Relaxed structures: Hf3S4Se2

In a sheet of Hf3S4Se2, one S atom in 12 (site 3 of 4) was replaced by P or Br. All runs used one cell of 27 atoms, in which the atoms and the in-plane lattice relaxed.

A sheet of Hf3S4Se2, relaxed in PBE (GPAW):
27
Lattice="8.359 7.2451 0 -10.4528 3.6198 0 0 0 16.0634" pbc="T T F"
Se 0.679 2.009 6.498
Se -6.246 4.431 6.497
Se 3.509 4.432 6.497
Se -0.019 5.631 6.498
Se 2.811 8.054 6.497
Se -0.717 9.252 6.498
S -2.798 3.217 6.707
S -3.496 6.839 6.707
S 6.259 6.84 6.707
Hf -3.468 1.21 8.144
Hf -6.965 2.414 8.131
Hf -0.719 3.618 8.134
Hf -4.166 4.831 8.144
Hf -7.663 6.036 8.131
Hf 2.092 6.037 8.131
Hf -1.417 7.239 8.134
Hf 8.338 7.241 8.134
Hf -4.864 8.453 8.144
S -8.362 4.023 9.528
S 1.393 4.025 9.528
S 0.695 7.646 9.528
S -1.381 1.612 9.566
S -4.891 2.814 9.556
S -2.079 5.234 9.566
S -5.589 6.435 9.556
S 4.166 6.437 9.556
S -2.777 8.855 9.566

P substituting for S (site 3 of 4) in a sheet of Hf3S4Se2, 1 in 12, relaxed in PBE (GPAW):
27
Lattice="8.3657 7.1999 0 -10.4423 3.5752 0 0 0 16.0634" pbc="T T F"
Se 0.695 2.006 6.479
Se -6.236 4.386 6.478
Se 3.497 4.394 6.482
Se 0.011 5.59 6.477
Se 2.803 7.995 6.482
Se -0.686 9.171 6.479
S -2.786 3.189 6.676
S -3.478 6.779 6.676
S 6.278 6.798 6.681
Hf -3.457 1.193 8.117
Hf -0.717 3.582 8.125
Hf -4.163 4.785 8.136
Hf 2.1 5.992 8.147
Hf -1.411 7.184 8.125
Hf -4.843 8.382 8.117
Hf -6.985 2.416 8.188
Hf -10.427 3.578 8.162
Hf -7.664 5.937 8.188
S 1.375 4 9.545
S 4.18 6.393 9.549
S 0.687 7.573 9.545
S -1.39 1.606 9.566
S -4.863 2.783 9.557
P -8.366 3.975 9.626
S -2.074 5.188 9.558
S -5.557 6.384 9.557
S -2.77 8.767 9.566

Br substituting for S (site 3 of 4) in a sheet of Hf3S4Se2, 1 in 12, spin-polarized, relaxed in PBE (GPAW):
27
Lattice="8.356 7.2391 0 -10.4478 3.6153 0 0 0 16.0634" pbc="T T F"
Se 0.693 1.988 6.511
Se -6.264 4.422 6.501
Se 3.525 4.475 6.464
Se -0.013 5.626 6.493
Se 2.844 8.009 6.464
Se -0.71 9.267 6.511
S -2.795 3.205 6.698
S -3.495 6.84 6.698
S 6.214 6.826 6.674
Hf 2.829 2.531 8.034
Hf 1.475 9.556 8.034
Hf -0.723 3.621 8.123
Hf -4.152 4.829 8.126
Hf -1.417 7.224 8.123
Hf 8.213 7.211 8.055
Hf -3.465 1.221 8.183
Hf 2.08 6.03 8.167
Hf -4.854 8.433 8.183
S 1.4 4.006 9.532
S 0.697 7.656 9.532
S -1.373 1.598 9.576
S -4.905 2.812 9.554
S -2.081 5.228 9.573
S -5.6 6.421 9.554
S 4.166 6.432 9.579
S -2.772 8.86 9.576
Br -8.356 4.018 9.766
